Computed properties of Mn2Ir4InAl (P4/mmm)

Mn2Ir4InAl was built from Fe2Ir4GaAl (P4/mmm) by replacing Fe by Mn, then replacing Ga by In.

Method
The geometry is from PBEsol (VASP, 500 eV cutoff) under symmetry constraints. Single-point runs followed with the hybrid HSE06 (our DFT code).

Computing times, on virtual CPUs of a shared AMD EPYC server
Method | k-points | One run
PBEsol (VASP) | 9×9×6 | not given
TASK (VASP) | 9×9×6 | not given
r2SCAN (our DFT code) | 9×9×6 | 72 s on 1 CPU
HSE06 (our DFT code) | 7×7×5 | 93 s on 8 CPUs
PBEsol+DMFT (w2dynamics) | 10×10×6 | not given
One run is the wall time to compute the 8-atom cell from scratch, at fixed geometry with those k-points, plus any analysis of its bands, orbitals and charges, which differs between methods. DMFT's k-points and times are for primitive cells, which can have fewer atoms, and one run covers its bands and all the iterations of its loop.

In a related crystal, the magnetocrystalline anisotropy (positive for an easy axis) still moved with levels on about a quarter more k-points along each axis than its usual fine mesh. The formation energy's elemental references include antiferromagnetic fcc Mn. The anisotropy is the energy with the spins across an axis, as a mean over such directions, less that with them along it. Here that axis is the crystal's main axis of symmetry. It is the spin-orbit part alone, with no dipolar or shape energy, for a perfectly ordered crystal at 0 K, from the magnetic force theorem on a finer k-mesh than the one listed (in the first method, 15×15×10). In tests on 17 metals, PBEsol gave the measured sign for 16, but came within a factor of two for only 10. HSE06 tends to make a metal's bands too wide and its moments too large, so a GGA is often nearer to measurement. Bulk Mn2Ir4InAl was computed with parallel spins. At its relaxed geometry under PBEsol, the lower of two antiparallel starts ends within 15 meV per magnetic atom, so the true order is left open.

Properties
Property | Method and value
Formation energy (eV/atom) | PBEsol gives −0.290
Spin moment per atom (μB) | PBEsol gives 1.01, HSE06 gives 1.08
Volume per atom (Å³) | PBEsol gives 14.27
Magnetocrystalline anisotropy (positive for an easy axis), in meV/atom | PBEsol gives 1.195

It has no band gap in PBEsol, and the states at the Fermi level are mainly Ir d and Mn d. It has none in HSE06 either. r2SCAN in our DFT code disagrees on the formation energy, giving −0.507 eV/atom. Dynamical mean-field theory (PBEsol+DMFT in w2dynamics; U = 6 eV and J = 0.76 eV on Mn d) describes the paramagnet at 600 K. Such results depend on U and J. The paramagnet is a bad metal, in which d electrons of Mn scatter too strongly to form quasiparticles, so it has no mass enhancement. It has unscreened d moments of up to 3.9 μB.

Stability
At 0 K, PBEsol in our DFT code finds no imaginary vibration at the zone centre.

Structure
The crystal is tetragonal (P4/mmm). Its primitive cell in POSCAR format:
Mn2Ir4InAl
1.0
4.2721 0 0
0 4.2721 0
0 0 6.2528
Al Mn In Ir
1 2 1 4
Direct
0.5 0.5 0
0 0 0
0.5 0.5 0.5
0 0 0.5
0 0.5 0.2317
0 0.5 0.7683
0.5 0 0.2317
0.5 0 0.7683